Relaxed structures: Ba2FeNbO6

Biaxial strain was applied to Ba2FeNbO6 in the (001) plane. Positive strain is tensile. The atoms and the rest of the lattice relaxed, so that the only stress is the imposed one.

Ba2FeNbO6 (P4/mmm), spin-polarized, relaxed in PBE (VASP):
{"group": "P4/mmm", "cell": {"a": 4.04, "c": 8.472}, "sites": [["Ba", "2h", 0.5, 0.5, 0.27], ["Fe", "1b", 0, 0, 0.5], ["Nb", "1a", 0, 0, 0], ["O", "2e", 0, 0.5, 0.5], ["O", "2f", 0, 0.5, 0], ["O", "2g", 0, 0, 0.2328]]}

Ba2FeNbO6 (P4/mmm), -3% biaxial strain in the (001) plane, spin-polarized, relaxed in PBE (VASP):
{"group": "P4/mmm", "cell": {"a": 3.919, "c": 8.788}, "sites": [["Ba", "2h", 0.5, 0.5, 0.2705], ["Fe", "1b", 0, 0, 0.5], ["Nb", "1a", 0, 0, 0], ["O", "2e", 0, 0.5, 0.5], ["O", "2f", 0, 0.5, 0], ["O", "2g", 0, 0, 0.2273]]}

Ba2FeNbO6 (P4/mmm), -1.5% biaxial strain in the (001) plane, spin-polarized, relaxed in PBE (VASP):
{"group": "P4/mmm", "cell": {"a": 3.979, "c": 8.624}, "sites": [["Ba", "2h", 0.5, 0.5, 0.2702], ["Fe", "1b", 0, 0, 0.5], ["Nb", "1a", 0, 0, 0], ["O", "2e", 0, 0.5, 0.5], ["O", "2f", 0, 0.5, 0], ["O", "2g", 0, 0, 0.2301]]}

Ba2FeNbO6 (P4/mmm), +1.5% biaxial strain in the (001) plane, spin-polarized, relaxed in PBE (VASP):
{"group": "P4/mmm", "cell": {"a": 4.1, "c": 8.335}, "sites": [["Ba", "2h", 0.5, 0.5, 0.2698], ["Fe", "1b", 0, 0, 0.5], ["Nb", "1a", 0, 0, 0], ["O", "2e", 0, 0.5, 0.5], ["O", "2f", 0, 0.5, 0], ["O", "2g", 0, 0, 0.2352]]}

Ba2FeNbO6 (P4/mmm), +3% biaxial strain in the (001) plane, spin-polarized, relaxed in PBE (VASP):
{"group": "P4/mmm", "cell": {"a": 4.161, "c": 8.214}, "sites": [["Ba", "2h", 0.5, 0.5, 0.2697], ["Fe", "1b", 0, 0, 0.5], ["Nb", "1a", 0, 0, 0], ["O", "2e", 0, 0.5, 0.5], ["O", "2f", 0, 0.5, 0], ["O", "2g", 0, 0, 0.2373]]}

Ba2FeNbO6 (P4/mmm), +3% biaxial strain in the (001) plane, other dimensions held, spin-polarized, relaxed in PBE (VASP):
{"group": "P4/mmm", "cell": {"a": 4.161, "c": 8.473}, "sites": [["Ba", "2h", 0.5, 0.5, 0.2698], ["Fe", "1b", 0, 0, 0.5], ["Nb", "1a", 0, 0, 0], ["O", "2e", 0, 0.5, 0.5], ["O", "2f", 0, 0.5, 0], ["O", "2g", 0, 0, 0.2318]]}
